Computed properties of In3Ga (Pm-3m)

This crystal was built from In3Sn (Pm-3m) by replacing Sn by Ga.

Method
Structure relaxed by r2SCAN in the program VASP. Also run on that structure: the hybrid HSE06 (VASP). Relaxed separately: PBEsol (VASP) and the machine-learned potential PET-OMat-S.

Computing times, on virtual CPUs of a shared Intel Xeon server
Method | k-points | One run
r2SCAN (VASP) | 7×7×7 | not given
r2SCAN (GPAW) | 7×7×7 | 46 s on 2 CPUs
PBEsol (VASP) | 7×7×7 | not given
rSCAN (GPAW) | 7×7×7 | 45 s on 2 CPUs
HSE06 (VASP) | 8×8×8 | not given
PET-OMat-S | n/a | under 1 s on 1 CPU
One run is the wall time to compute the 4-atom cell from scratch, at fixed geometry with those k-points, plus any analysis of its bands, orbitals and charges, which differs between methods. HSE06 (VASP) takes its exact exchange from every second k-point along each axis.

The Fermi velocity is from interpolated bands, which at times puts it 10 to 20% too low. HSE06 tends to make a metal's bands too wide and its moments too large, so a GGA is often nearer to measurement. The density of states is a broadened average over interpolated bands, and can be 20% or more from the value at the Fermi level itself.

Structure
{"space_group": "Pm-3m (No. 221)", "abc_angstrom": [4.584, 4.584, 4.584], "angles": [90, 90, 90], "sites": [["In", "3c", 0, 0.5, 0.5], ["Ga", "1a", 0, 0, 0]]}

Properties
Formation energy (eV/atom): r2SCAN gives 0.077, PBEsol gives 0.044, PET-OMat-S gives 0.013
Volume per atom (Å³): r2SCAN gives 24.08, PBEsol gives 23.56, PET-OMat-S gives 25.24
Density of states at E_F (states/eV per atom): r2SCAN gives 0.46, HSE06 gives 0.47, PBEsol gives 0.46
Highest phonon at Γ (cm⁻¹): PBEsol gives 125, PET-OMat-S gives 107
Mean Fermi velocity (10⁵ m/s): r2SCAN gives 11.4, HSE06 gives 12.9, PBEsol gives 11.2

It has no band gap in r2SCAN, and the states at the Fermi level are mainly In p and In s. It has none in HSE06 either. With 10×10×10 k-points in place of 7×7×7, r2SCAN gives a mean Fermi velocity of 12.6 × 10⁵ m/s.

Stability
At 0 K, PBEsol finds it unstable against strain. In r2SCAN it is unstable against its elements.